Relaxed structures: MgC2

In MgC2, one Mg atom in 16 was replaced by S, Zr or Hf. All runs used one cell of 48 atoms, in which the atoms and the lattice relaxed.

S substituting for Mg in MgC2 (P42/mnm), 1 in 16, relaxed in HSE06:
{"group": "Immm", "cell": {"a": 9.8, "b": 11.061, "c": 11.236}, "sites": [["C", "4g", 0, 0.1868, 0], ["C", "4g", 0, 0.2993, 0], ["C", "4h", 0, 0.1967, 0.5], ["C", "4h", 0, 0.309, 0.5], ["C", "8l", 0, 0.056, 0.2787], ["C", "8l", 0, 0.4439, 0.2586], ["C", "8m", 0.2305, 0, 0.056], ["C", "8m", 0.2425, 0.5, 0.0554], ["C", "16o", 0.2496, 0.2517, 0.1947], ["Mg", "2b", 0, 0.5, 0.5], ["Mg", "2c", 0, 0, 0.5], ["Mg", "2d", 0, 0.5, 0], ["Mg", "8l", 0, 0.2497, 0.2688], ["Mg", "8m", 0.2444, 0, 0.2502], ["Mg", "8n", 0.2438, 0.2599, 0], ["S", "2a", 0, 0, 0]]}

S substituting for Mg in MgC2 (P42/mnm), 1 in 16, relaxed in PBEsol:
{"group": "Immm", "cell": {"a": 9.721, "b": 11.048, "c": 11.215}, "sites": [["C", "4g", 0, 0.1861, 0], ["C", "4g", 0, 0.2998, 0], ["C", "4h", 0, 0.196, 0.5], ["C", "4h", 0, 0.3093, 0.5], ["C", "8l", 0, 0.0566, 0.2787], ["C", "8l", 0, 0.4433, 0.2578], ["C", "8m", 0.2304, 0, 0.0567], ["C", "8m", 0.243, 0.5, 0.056], ["C", "16o", 0.2498, 0.2521, 0.1941], ["Mg", "2b", 0, 0.5, 0.5], ["Mg", "2c", 0, 0, 0.5], ["Mg", "2d", 0, 0.5, 0], ["Mg", "8l", 0, 0.2496, 0.2669], ["Mg", "8m", 0.2449, 0, 0.2502], ["Mg", "8n", 0.2452, 0.2607, 0], ["S", "2a", 0, 0, 0]]}

S substituting for Mg in MgC2 (P42/mnm), 1 in 16, relaxed in r2SCAN:
{"group": "Immm", "cell": {"a": 9.785, "b": 11.087, "c": 11.259}, "sites": [["C", "4g", 0, 0.1873, 0], ["C", "4g", 0, 0.2999, 0], ["C", "4h", 0, 0.1967, 0.5], ["C", "4h", 0, 0.3089, 0.5], ["C", "8l", 0, 0.056, 0.2786], ["C", "8l", 0, 0.4439, 0.2584], ["C", "8m", 0.2323, 0, 0.0561], ["C", "8m", 0.2426, 0.5, 0.0554], ["C", "16o", 0.2497, 0.2519, 0.1946], ["Mg", "2b", 0, 0.5, 0.5], ["Mg", "2c", 0, 0, 0.5], ["Mg", "2d", 0, 0.5, 0], ["Mg", "8l", 0, 0.2497, 0.2693], ["Mg", "8m", 0.2447, 0, 0.2502], ["Mg", "8n", 0.244, 0.2608, 0], ["S", "2a", 0, 0, 0]]}

Zr substituting for Mg in MgC2 (P42/mnm), 1 in 16, relaxed in HSE06:
{"group": "Immm", "cell": {"a": 9.845, "b": 11.075, "c": 11.192}, "sites": [["C", "4i", 0, 0, 0.202], ["C", "4i", 0, 0, 0.3135], ["C", "4j", 0, 0.5, 0.194], ["C", "4j", 0, 0.5, 0.3051], ["C", "8l", 0, 0.2274, 0.0565], ["C", "8l", 0, 0.2497, 0.4443], ["C", "8n", 0.2449, 0.4439, 0], ["C", "8n", 0.2492, 0.0562, 0], ["C", "16o", 0.2494, 0.306, 0.2474], ["Mg", "2b", 0, 0.5, 0.5], ["Mg", "2c", 0, 0, 0.5], ["Mg", "2d", 0, 0.5, 0], ["Mg", "8l", 0, 0.2299, 0.2501], ["Mg", "8m", 0.2419, 0.5, 0.2355], ["Mg", "8n", 0.2498, 0.2493, 0], ["Zr", "2a", 0, 0, 0]]}

Zr substituting for Mg in MgC2 (P42/mnm), 1 in 16, relaxed in PBEsol:
{"group": "Immm", "cell": {"a": 9.745, "b": 11.058, "c": 11.178}, "sites": [["C", "4i", 0, 0, 0.201], ["C", "4i", 0, 0, 0.3137], ["C", "4j", 0, 0.5, 0.1935], ["C", "4j", 0, 0.5, 0.3058], ["C", "8l", 0, 0.227, 0.0571], ["C", "8l", 0, 0.2504, 0.4438], ["C", "8n", 0.2454, 0.4433, 0], ["C", "8n", 0.2483, 0.0568, 0], ["C", "16o", 0.2495, 0.3066, 0.2472], ["Mg", "2b", 0, 0.5, 0.5], ["Mg", "2c", 0, 0, 0.5], ["Mg", "2d", 0, 0.5, 0], ["Mg", "8l", 0, 0.2323, 0.2503], ["Mg", "8m", 0.2436, 0.5, 0.2345], ["Mg", "8n", 0.2499, 0.2506, 0.5], ["Zr", "2a", 0, 0, 0]]}

Zr substituting for Mg in MgC2 (P42/mnm), 1 in 16, relaxed in r2SCAN:
{"group": "Immm", "cell": {"a": 9.821, "b": 11.093, "c": 11.216}, "sites": [["C", "4i", 0, 0, 0.2019], ["C", "4i", 0, 0, 0.3135], ["C", "4j", 0, 0.5, 0.1939], ["C", "4j", 0, 0.5, 0.3051], ["C", "8l", 0, 0.2283, 0.0565], ["C", "8l", 0, 0.2494, 0.4443], ["C", "8n", 0.2451, 0.4438, 0], ["C", "8n", 0.2495, 0.0562, 0], ["C", "16o", 0.2495, 0.3061, 0.2469], ["Mg", "2b", 0, 0.5, 0.5], ["Mg", "2c", 0, 0, 0.5], ["Mg", "2d", 0, 0.5, 0], ["Mg", "8l", 0, 0.2291, 0.2502], ["Mg", "8m", 0.2416, 0.5, 0.2332], ["Mg", "8n", 0.2497, 0.2507, 0.5], ["Zr", "2a", 0, 0, 0]]}

Hf substituting for Mg in MgC2 (P42/mnm), 1 in 16, relaxed in HSE06:
{"group": "Immm", "cell": {"a": 9.83, "b": 11.074, "c": 11.171}, "sites": [["C", "4i", 0, 0, 0.2004], ["C", "4i", 0, 0, 0.3123], ["C", "4j", 0, 0.5, 0.194], ["C", "4j", 0, 0.5, 0.3053], ["C", "8l", 0, 0.2249, 0.0567], ["C", "8l", 0, 0.2504, 0.4442], ["C", "8n", 0.2448, 0.4439, 0], ["C", "8n", 0.2472, 0.0562, 0], ["C", "16o", 0.2494, 0.3061, 0.2477], ["Hf", "2a", 0, 0, 0], ["Mg", "2b", 0, 0.5, 0.5], ["Mg", "2c", 0, 0, 0.5], ["Mg", "2d", 0, 0.5, 0], ["Mg", "8l", 0, 0.2289, 0.2502], ["Mg", "8m", 0.2419, 0.5, 0.2359], ["Mg", "8n", 0.2495, 0.2493, 0]]}

Hf substituting for Mg in MgC2 (P42/mnm), 1 in 16, relaxed in PBEsol:
{"group": "Immm", "cell": {"a": 9.733, "b": 11.057, "c": 11.155}, "sites": [["C", "4i", 0, 0, 0.1994], ["C", "4i", 0, 0, 0.3125], ["C", "4j", 0, 0.5, 0.1935], ["C", "4j", 0, 0.5, 0.306], ["C", "8l", 0, 0.2241, 0.0573], ["C", "8l", 0, 0.2514, 0.4437], ["C", "8n", 0.2453, 0.4433, 0], ["C", "8n", 0.2463, 0.0568, 0], ["C", "16o", 0.2496, 0.3067, 0.2476], ["Hf", "2a", 0, 0, 0], ["Mg", "2b", 0, 0.5, 0.5], ["Mg", "2c", 0, 0, 0.5], ["Mg", "2d", 0, 0.5, 0], ["Mg", "8l", 0, 0.2312, 0.2503], ["Mg", "8m", 0.2436, 0.5, 0.2353], ["Mg", "8n", 0.2498, 0.2493, 0]]}

Hf substituting for Mg in MgC2 (P42/mnm), 1 in 16, relaxed in r2SCAN:
{"group": "Immm", "cell": {"a": 9.804, "b": 11.092, "c": 11.19}, "sites": [["C", "4i", 0, 0, 0.1999], ["C", "4i", 0, 0, 0.312], ["C", "4j", 0, 0.5, 0.1939], ["C", "4j", 0, 0.5, 0.3053], ["C", "8l", 0, 0.2254, 0.0567], ["C", "8l", 0, 0.2501, 0.4442], ["C", "8n", 0.245, 0.4438, 0], ["C", "8n", 0.2473, 0.0563, 0], ["C", "16o", 0.2496, 0.3061, 0.2472], ["Hf", "2a", 0, 0, 0], ["Mg", "2b", 0, 0.5, 0.5], ["Mg", "2c", 0, 0, 0.5], ["Mg", "2d", 0, 0.5, 0], ["Mg", "8l", 0, 0.228, 0.2503], ["Mg", "8m", 0.2416, 0.5, 0.2339], ["Mg", "8n", 0.2499, 0.2492, 0]]}
